GaPSe3 (R-3)

GaPSe3 was modelled from FePSe3 (R-3) by replacing Fe by Co, then replacing Co by Ga.

Structure relaxed by rev-vdW-DF2 in the program VASP.

Computing times, on virtual CPUs of a shared Intel Xeon server
Method | k-points | One run
rev-vdW-DF2 (VASP) | 6×6×6 | not given
r2SCAN (GPAW) | 6×6×6 | 3.8 min on 8 CPUs
HSE06 (VASP) | 4×4×4 | not given
One run is the wall time to compute the 10-atom cell from scratch, at fixed geometry with those k-points, plus any analysis of its bands, orbitals and charges, which differs between methods.

A machine-learned potential finds that this structure, once disturbed, distorts and gains at least 21 meV per atom. The formation energy's elemental references include orthorhombic P. The density of states is a broadened average over interpolated bands, and can be 20% or more from the value at the Fermi level itself.

data_GaPSe3
_symmetry_space_group_name_H-M 'R-3'
_symmetry_Int_Tables_number 148
_cell_length_a 6.508
_cell_length_b 6.508
_cell_length_c 19.619
_cell_angle_alpha 90
_cell_angle_beta 90
_cell_angle_gamma 120
loop_
_atom_site_label
_atom_site_fract_x
_atom_site_fract_y
_atom_site_fract_z
P1 0 0 0.4425
Ga1 0 0 0.1754
Se1 0.358 0.0073 0.2557

Formation energy (eV/atom): rev-vdW-DF2 gives −0.164
Volume per atom (Å³): rev-vdW-DF2 gives 23.99
Density of states at E_F (states/eV per atom): rev-vdW-DF2 gives 0.43

It has no band gap in rev-vdW-DF2, and the states at the Fermi level are mainly Se p and Ga s.

At 0 K, local-orbital LDA in the program CP2K finds it unstable, with imaginary vibration at the zone centre (down to 47i cm⁻¹).